Computed properties of La3Ag2Au2Sn4 (Imm2)

This crystal was built from La3Ag4Sn4 (Immm) by replacing 50% of the Ag by Au in an ordered pattern.

Structure relaxed by PBEsol in a DFT program. Also run on that structure: r2SCAN+SOC. Relaxed separately: the machine-learned potential PET-MAD-S 1.6.

Computing times, on virtual CPUs of a shared Intel Xeon (Granite Rapids) server
Method | k-points | One run
PBEsol | 7×7×7 | 2.3 min on 6 CPUs
r2SCAN+SOC | 7×7×7 | 12 min on 8 CPUs
PET-MAD-S 1.6 | n/a | under 1 s on 1 CPU
One run is the wall time to compute the 11-atom cell from scratch, at fixed geometry with those k-points, plus any analysis of its bands, orbitals and charges, which differs between methods.

The density of states is a broadened average over interpolated bands, and can be 20% or more from the value at the Fermi level itself. The k-mesh alone can make changes of about 3% in the density of states, so its trend here is hardly resolved.

Formation energy (eV/atom): PBEsol gives −0.712, PET-MAD-S 1.6 gives −0.713
Volume per atom (Å³): PBEsol gives 24.29, PET-MAD-S 1.6 gives 25.18
Density of states within 0.4 eV of E_F (states/eV per atom): PBEsol gives 0.31, r2SCAN+SOC gives 0.26

It has no band gap in PBEsol.

At 0 K, PET-MAD-S 1.6 finds a vibration that is very soft or unstable. Its PBEsol energy of mixing from La3Ag4Sn4 and La3Au4Sn4 in the C2/m structure is −4 meV/atom.

The crystal is orthorhombic (Imm2). Its primitive cell in POSCAR format:
La3Ag2Au2Sn4
1.0
-4.6933 0 0
0 -7.2991 0
2.3467 3.6496 7.799
Ag Au Sn La
2 2 4 3
Direct
0.3344 0.0246 0.6688
0.6656 0.3558 0.3312
0.6705 0.9734 0.3409
0.3295 0.6325 0.6591
0.2162 0.2137 0.4324
0.7838 0.7813 0.5676
0.5 0.3098 0
0.5 0.6977 0
0.8685 0.3726 0.7371
0.1315 0.6356 0.2629
0 0.003 0